CsV3NbO9 (Pmn21)

The starting structure is that of KTi3NbO9 (Pmn21), with Ti replaced by V, and K replaced by Cs.

Method
VASP relaxed the atoms and the lattice in PBE+U, with PBE PAW potentials (O, V_pv, Nb_pv, Cs_sv), a 520 eV cutoff, Gaussian smearing of 0.05 eV, U = 3.25 eV on V d and 6×4×2 k-points along the computed cell's own vectors. r2SCAN was run once at that geometry, with no U, from the same starting spins. The spins are collinear and spin–orbit coupling is left out, so no moment has an orbital part. An atom's moment is the part within a sphere round it, so the atoms' moments needn't add up to the cell's. In a test, such moments on V to Ni lay typically 0.2 to 0.4 μB from measured ordered moments. In a test, a search of spin orders like the one below ended with antiparallel spins for three in four known antiferromagnets, and with parallel ones for seven in eight ferromagnets.

Computing times, on virtual CPUs of a shared server
Method | k-points | Work | Runs | Total CPU time
PBE+U (VASP) | 6×4×2 | 1 cell of 28 atoms, relaxed | 4 | 5.1 h
r2SCAN (VASP) | 6×4×2 | 1 cell of 28 atoms, fixed geometry | 1 | 2.7 h
A total includes any relaxation, mostly from another method's geometry, and further runs for band edges, spin states, other properties or references, whose cells and meshes can differ.

The PBE+U formation energy is against the pure elements, each relaxed by the same method but with no U on V. It includes the fitted corrections of Wang et al. (2021) that the Materials Project uses: −0.687 eV for each O and −1.700 eV for each V. In a test on known compounds, such values lay typically 0.05 eV per atom from measured enthalpies, and over 0.18 in one case of ten. It doesn't show whether the crystal is stable against other compounds.

Structure
The crystal is orthorhombic, Pmn21 (No. 31), with a = 3.905 Å, b = 6.408 Å, c = 15.257 Å. These and the sites are of the conventional cell, and the computed one has 28 atoms.

Element | Site | Position | Spin moment in PBE+U (μB) | Spin moment in r2SCAN (μB)
O | 2a | 0, 0.6509, 0.9947 | −0.01 | 0.00
O | 2a | 0, 0.6383, 0.5094 | 0.00 | 0.01
O | 2a | 0, 0.8227, 0.2492 | −0.02 | −0.02
O | 2a | 0, 0.0627, 0.4167 | −0.08 | −0.09
O | 2a | 0, 0.0687, 0.0858 | −0.10 | −0.12
O | 2a | 0, 0.4582, 0.3555 | −0.01 | −0.01
O | 2a | 0, 0.4740, 0.1458 | −0.09 | −0.11
O | 2a | 0, 0.2365, 0.9047 | 0.00 | 0.00
O | 2a | 0, 0.2318, 0.5955 | −0.03 | −0.02
V | 2a | 0, 0.3000, 0.4705 | 1.06 | 1.04
V | 2a | 0, 0.3060, 0.0360 | 1.05 | 1.00
V | 2a | 0, 0.7408, 0.1214 | 1.08 | 1.10
Nb | 2a | 0, 0.7478, 0.3678 | 0.05 | 0.08
Cs | 2a | 0, 0.7913, 0.7470 | 0.00 | 0.00

Results
Net spin moment of the 28-atom cell: PBE+U gives 6.00 μB, r2SCAN gives 6.00 μB
Formation energy: PBE+U gives −2.611 eV/atom
Volume: PBE+U gives 13.63 Å³ per atom

In PBE+U the state given has parallel spins, and a gap at the computed k-points. Its spins started with sizes of 3 μB on V and 0.6 μB on Nb. The crystal was first relaxed from a start with parallel spins, and two other patterns of signs were then tried at that geometry. The first state is the one given. The nearest other had antiparallel spins that cancel, and lay within 1 meV per atom of V of it, above or below. So small a difference leaves the true order open. The relaxation kept the symmetry of the atoms and their starting spins. Any distortions of under 0.02 Å were then averaged out.